Relaxed structures: TaNb2N3

In TaNb2N3, every Nb atom was replaced by V, Zr or W. Each began in the structure of TaNb2N3, and the atoms and the lattice relaxed within its symmetry.

TaNb2N3 (I4/mmm), unstable to distortion according to a learned potential, relaxed in r2SCAN (VASP):
{"group": "I4/mmm", "cell": {"a": 3.114, "c": 13.318}, "sites": [["N", "2a", 0, 0, 0], ["N", "4e", 0, 0, 0.3406], ["Nb", "4e", 0, 0, 0.1754], ["Ta", "2b", 0, 0, 0.5]]}

TaV2N3 (I4/mmm), unstable to distortion according to a learned potential, relaxed in PBEsol (VASP):
{"group": "I4/mmm", "cell": {"a": 2.979, "c": 12.599}, "sites": [["N", "2a", 0, 0, 0], ["N", "4e", 0, 0, 0.3323], ["Ta", "2b", 0, 0, 0.5], ["V", "4e", 0, 0, 0.1764]]}

TaW2N3 (I4/mmm), unstable to distortion according to a learned potential, relaxed in PBEsol (VASP):
{"group": "I4/mmm", "cell": {"a": 2.914, "c": 14.863}, "sites": [["N", "2a", 0, 0, 0], ["N", "4e", 0, 0, 0.2999], ["Ta", "2b", 0, 0, 0.5], ["W", "4e", 0, 0, 0.155]]}

TaW2N3 (I4/mmm), held on the lattice of TaNb2N3, relaxed in r2SCAN (VASP):
{"group": "I4/mmm", "cell": {"a": 3.114, "c": 13.319}, "sites": [["N", "2a", 0, 0, 0], ["N", "4e", 0, 0, 0.3424], ["Ta", "2b", 0, 0, 0.5], ["W", "4e", 0, 0, 0.1831]]}

TaW2N3 (I4/mmm), held on the lattice of TaNb2N3, relaxed in PBEsol (VASP):
{"group": "I4/mmm", "cell": {"a": 3.097, "c": 13.144}, "sites": [["N", "2a", 0, 0, 0], ["N", "4e", 0, 0, 0.3373], ["Ta", "2b", 0, 0, 0.5], ["W", "4e", 0, 0, 0.1764]]}
